Relaxed structures: Ti2O3

In Ti2O3, one Ti atom in 16 was replaced by Cu, Pd or Re. All runs used one cell of 40 atoms, in which the atoms and the lattice relaxed.

Cu substituting for Ti in Ti2O3 (R-3c), 1 in 16, relaxed in r2SCAN:
{"group": "R3", "cell": {"a": 10.163, "c": 13.825}, "sites": [["Cu", "3a", 0, 0, 0.3811], ["O", "9b", 0.0004, 0.3442, 0.2499], ["O", "9b", 0.0024, 0.1571, 0.7498], ["O", "9b", 0.0098, 0.8328, 0.5821], ["O", "9b", 0.011, 0.1742, 0.0833], ["O", "9b", 0.0119, 0.6748, 0.0814], ["O", "9b", 0.1505, 0.4763, 0.083], ["O", "9b", 0.1621, 0.159, 0.2434], ["O", "9b", 0.1659, 0.6742, 0.5834], ["Ti", "3a", 0, 0, 0.1587], ["Ti", "3a", 0, 0, 0.6543], ["Ti", "3a", 0, 0, 0.8454], ["Ti", "9b", 0.0017, 0.5017, 0.8448], ["Ti", "9b", 0.1661, 0.3347, 0.4875], ["Ti", "9b", 0.167, 0.8315, 0.6782], ["Ti", "9b", 0.1689, 0.3387, 0.9868]]}

Cu substituting for Ti in Ti2O3 (R-3c), 1 in 16, relaxed in PBEsol:
{"group": "R3", "cell": {"a": 10.079, "c": 13.873}, "sites": [["Cu", "3a", 0, 0, 0.3783], ["O", "9b", 0.0007, 0.3455, 0.2499], ["O", "9b", 0.0023, 0.1562, 0.7498], ["O", "9b", 0.0108, 0.8328, 0.5823], ["O", "9b", 0.0116, 0.1756, 0.0836], ["O", "9b", 0.0128, 0.6761, 0.0816], ["O", "9b", 0.1507, 0.4767, 0.0824], ["O", "9b", 0.162, 0.1588, 0.2438], ["O", "9b", 0.1662, 0.6751, 0.5837], ["Ti", "3a", 0, 0, 0.158], ["Ti", "3a", 0, 0, 0.6535], ["Ti", "3a", 0, 0, 0.8462], ["Ti", "9b", 0.0013, 0.5011, 0.8455], ["Ti", "9b", 0.1664, 0.3348, 0.4868], ["Ti", "9b", 0.1671, 0.8316, 0.6792], ["Ti", "9b", 0.1687, 0.3383, 0.9862]]}

Cu substituting for Ti in Ti2O3 (R-3c), 1 in 16, relaxed in r2SCAN+D3(BJ):
{"group": "R3", "cell": {"a": 10.132, "c": 13.775}, "sites": [["Cu", "3a", 0, 0, 0.3787], ["O", "9b", 0.0004, 0.3442, 0.2499], ["O", "9b", 0.0022, 0.1571, 0.7498], ["O", "9b", 0.0096, 0.8328, 0.5822], ["O", "9b", 0.0108, 0.1742, 0.0833], ["O", "9b", 0.0117, 0.6749, 0.0815], ["O", "9b", 0.1507, 0.4768, 0.0828], ["O", "9b", 0.1619, 0.159, 0.2438], ["O", "9b", 0.1659, 0.6741, 0.5835], ["Ti", "3a", 0, 0, 0.1586], ["Ti", "3a", 0, 0, 0.6542], ["Ti", "3a", 0, 0, 0.8456], ["Ti", "9b", 0.0017, 0.5014, 0.8449], ["Ti", "9b", 0.1662, 0.3345, 0.4874], ["Ti", "9b", 0.1669, 0.8315, 0.6784], ["Ti", "9b", 0.1688, 0.3387, 0.9868]]}

Pd substituting for Ti in Ti2O3 (R-3c), 1 in 16, relaxed in r2SCAN:
{"group": "R3", "cell": {"a": 10.17, "c": 13.908}, "sites": [["O", "9b", 0.0037, 0.1549, 0.7504], ["O", "9b", 0.0103, 0.8264, 0.5871], ["O", "9b", 0.0115, 0.1707, 0.0827], ["O", "9b", 0.0129, 0.6775, 0.0801], ["O", "9b", 0.0161, 0.3356, 0.5817], ["O", "9b", 0.1265, 0.457, 0.0762], ["O", "9b", 0.1634, 0.1629, 0.2397], ["O", "9b", 0.1663, 0.6746, 0.5828], ["Pd", "3a", 0, 0, 0.4241], ["Ti", "3a", 0, 0, 0.1581], ["Ti", "3a", 0, 0, 0.6506], ["Ti", "3a", 0, 0, 0.8466], ["Ti", "9b", 0.1648, 0.8303, 0.4861], ["Ti", "9b", 0.1672, 0.3366, 0.1764], ["Ti", "9b", 0.1674, 0.3359, 0.6806], ["Ti", "9b", 0.1698, 0.8268, 0.983]]}

Pd substituting for Ti in Ti2O3 (R-3c), 1 in 16, relaxed in PBEsol:
{"group": "R3", "cell": {"a": 10.055, "c": 13.965}, "sites": [["O", "9b", 0.0007, 0.838, 0.2394], ["O", "9b", 0.0084, 0.8138, 0.596], ["O", "9b", 0.0122, 0.1719, 0.0831], ["O", "9b", 0.0171, 0.6832, 0.0801], ["O", "9b", 0.0195, 0.3375, 0.5807], ["O", "9b", 0.1276, 0.459, 0.0698], ["O", "9b", 0.1524, 0.0004, 0.7492], ["O", "9b", 0.1682, 0.6755, 0.5808], ["Pd", "3a", 0, 0, 0.4439], ["Ti", "3a", 0, 0, 0.1571], ["Ti", "3a", 0, 0, 0.641], ["Ti", "3a", 0, 0, 0.8473], ["Ti", "9b", 0.0072, 0.5085, 0.1533], ["Ti", "9b", 0.164, 0.3335, 0.6836], ["Ti", "9b", 0.1696, 0.8247, 0.9792], ["Ti", "9b", 0.17, 0.344, 0.1751]]}

Pd substituting for Ti in Ti2O3 (R-3c), 1 in 16, relaxed in r2SCAN+D3(BJ):
{"group": "R3", "cell": {"a": 10.138, "c": 13.854}, "sites": [["O", "9b", 0, 0.8371, 0.2402], ["O", "9b", 0.0034, 0.1547, 0.7502], ["O", "9b", 0.0102, 0.8257, 0.5873], ["O", "9b", 0.0115, 0.1707, 0.0827], ["O", "9b", 0.0129, 0.6778, 0.0802], ["O", "9b", 0.0164, 0.3359, 0.5815], ["O", "9b", 0.1262, 0.4575, 0.0756], ["O", "9b", 0.1663, 0.6743, 0.5828], ["Pd", "3a", 0, 0, 0.4256], ["Ti", "3a", 0, 0, 0.1585], ["Ti", "3a", 0, 0, 0.6498], ["Ti", "3a", 0, 0, 0.8469], ["Ti", "9b", 0.1646, 0.8299, 0.486], ["Ti", "9b", 0.1669, 0.337, 0.1763], ["Ti", "9b", 0.1672, 0.3359, 0.6809], ["Ti", "9b", 0.1696, 0.8266, 0.9828]]}

Re substituting for Ti in Ti2O3 (R-3c), 1 in 16, relaxed in r2SCAN:
{"group": "R3", "cell": {"a": 10.075, "c": 14.081}, "sites": [["O", "9b", 0.0019, 0.3446, 0.2526], ["O", "9b", 0.0026, 0.1577, 0.7535], ["O", "9b", 0.0039, 0.1707, 0.4193], ["O", "9b", 0.0077, 0.8446, 0.2401], ["O", "9b", 0.0096, 0.8335, 0.5852], ["O", "9b", 0.0146, 0.1821, 0.0818], ["O", "9b", 0.0147, 0.6751, 0.0821], ["O", "9b", 0.1618, 0.6697, 0.5859], ["Re", "3a", 0, 0, 0.3341], ["Ti", "3a", 0, 0, 0.1459], ["Ti", "3a", 0, 0, 0.6596], ["Ti", "3a", 0, 0, 0.8492], ["Ti", "9b", 0.1644, 0.8291, 0.6792], ["Ti", "9b", 0.1689, 0.3383, 0.4925], ["Ti", "9b", 0.1695, 0.3438, 0.1761], ["Ti", "9b", 0.1749, 0.3542, 0.9888]]}

Re substituting for Ti in Ti2O3 (R-3c), 1 in 16, relaxed in PBEsol:
{"group": "R3", "cell": {"a": 9.994, "c": 14.117}, "sites": [["O", "9b", 0.0019, 0.3463, 0.253], ["O", "9b", 0.0029, 0.1572, 0.7537], ["O", "9b", 0.0043, 0.1694, 0.4185], ["O", "9b", 0.008, 0.8449, 0.2403], ["O", "9b", 0.0101, 0.8332, 0.5853], ["O", "9b", 0.0153, 0.1829, 0.0816], ["O", "9b", 0.0164, 0.6766, 0.0822], ["O", "9b", 0.1613, 0.6698, 0.586], ["Re", "3a", 0, 0, 0.3337], ["Ti", "3a", 0, 0, 0.1455], ["Ti", "3a", 0, 0, 0.659], ["Ti", "3a", 0, 0, 0.8499], ["Ti", "9b", 0.1635, 0.8285, 0.6802], ["Ti", "9b", 0.1687, 0.3448, 0.1764], ["Ti", "9b", 0.1689, 0.3384, 0.492], ["Ti", "9b", 0.1744, 0.3538, 0.9882]]}

Re substituting for Ti in Ti2O3 (R-3c), 1 in 16, relaxed in r2SCAN+D3(BJ):
{"group": "R3", "cell": {"a": 10.042, "c": 14.042}, "sites": [["O", "9b", 0.002, 0.3446, 0.2528], ["O", "9b", 0.0027, 0.158, 0.7536], ["O", "9b", 0.0042, 0.1706, 0.4192], ["O", "9b", 0.0075, 0.8443, 0.2398], ["O", "9b", 0.0094, 0.8335, 0.5853], ["O", "9b", 0.0146, 0.1821, 0.0817], ["O", "9b", 0.0147, 0.675, 0.082], ["O", "9b", 0.1615, 0.6693, 0.586], ["Re", "3a", 0, 0, 0.334], ["Ti", "3a", 0, 0, 0.1456], ["Ti", "3a", 0, 0, 0.6597], ["Ti", "3a", 0, 0, 0.8494], ["Ti", "9b", 0.1643, 0.8291, 0.6794], ["Ti", "9b", 0.169, 0.3384, 0.4926], ["Ti", "9b", 0.1695, 0.3442, 0.1761], ["Ti", "9b", 0.1749, 0.3542, 0.9887]]}
